Relaxed structures: SiO2

Biaxial strain was applied to SiO2 in the (10-10) plane. Positive strain is tensile. The atoms and the rest of the lattice relaxed, so that the only stress is the imposed one.

SiO2 (P6222), -2% biaxial strain in the (10-10) plane, relaxed in r2SCAN (VASP):
{"group": "C222", "cell": {"a": 4.961, "b": 8.948, "c": 5.433}, "sites": [["O", "4h", 0, 0.2065, 0.5], ["O", "8l", 0.19, 0.3951, 0.1649], ["Si", "2b", 0, 0.5, 0], ["Si", "4k", 0.25, 0.25, 0.3293]]}

SiO2 (P6222), -2% biaxial strain in the (10-10) plane, relaxed in PBE (Quantum ESPRESSO):
{"group": "C222", "cell": {"a": 4.998, "b": 9.012, "c": 5.47}, "sites": [["O", "4h", 0, 0.2061, 0.5], ["O", "8l", 0.1904, 0.3953, 0.165], ["Si", "2b", 0, 0.5, 0], ["Si", "4k", 0.25, 0.25, 0.3294]]}

SiO2 (P6222), -1% biaxial strain in the (10-10) plane, relaxed in PBE (Quantum ESPRESSO):
{"group": "C222", "cell": {"a": 5.049, "b": 8.923, "c": 5.526}, "sites": [["O", "4h", 0, 0.2071, 0.5], ["O", "8l", 0.189, 0.3956, 0.1659], ["Si", "2b", 0, 0.5, 0], ["Si", "4k", 0.25, 0.25, 0.3314]]}

SiO2 (P6222), +1% biaxial strain in the (10-10) plane, relaxed in PBE (Quantum ESPRESSO):
{"group": "C222", "cell": {"a": 5.151, "b": 8.745, "c": 5.637}, "sites": [["O", "4h", 0, 0.2093, 0.5], ["O", "8l", 0.1865, 0.3962, 0.1674], ["Si", "2b", 0, 0.5, 0], ["Si", "4k", 0.25, 0.25, 0.3351]]}

SiO2 (P6222), +2% biaxial strain in the (10-10) plane, relaxed in PBE (Quantum ESPRESSO):
{"group": "C222", "cell": {"a": 5.202, "b": 8.656, "c": 5.693}, "sites": [["O", "4g", 0, 0.2104, 0], ["O", "8l", 0.1853, 0.3966, 0.6681], ["Si", "2c", 0, 0.5, 0.5], ["Si", "4k", 0.25, 0.25, 0.8368]]}

SiO2 (P6222), +2% biaxial strain in the (10-10) plane, other dimensions held, relaxed in PBE (Quantum ESPRESSO):
{"group": "C222", "cell": {"a": 5.202, "b": 8.833, "c": 5.693}, "sites": [["O", "4g", 0, 0.2116, 0], ["O", "8l", 0.183, 0.395, 0.6673], ["Si", "2c", 0, 0.5, 0.5], ["Si", "4k", 0.25, 0.25, 0.835]]}
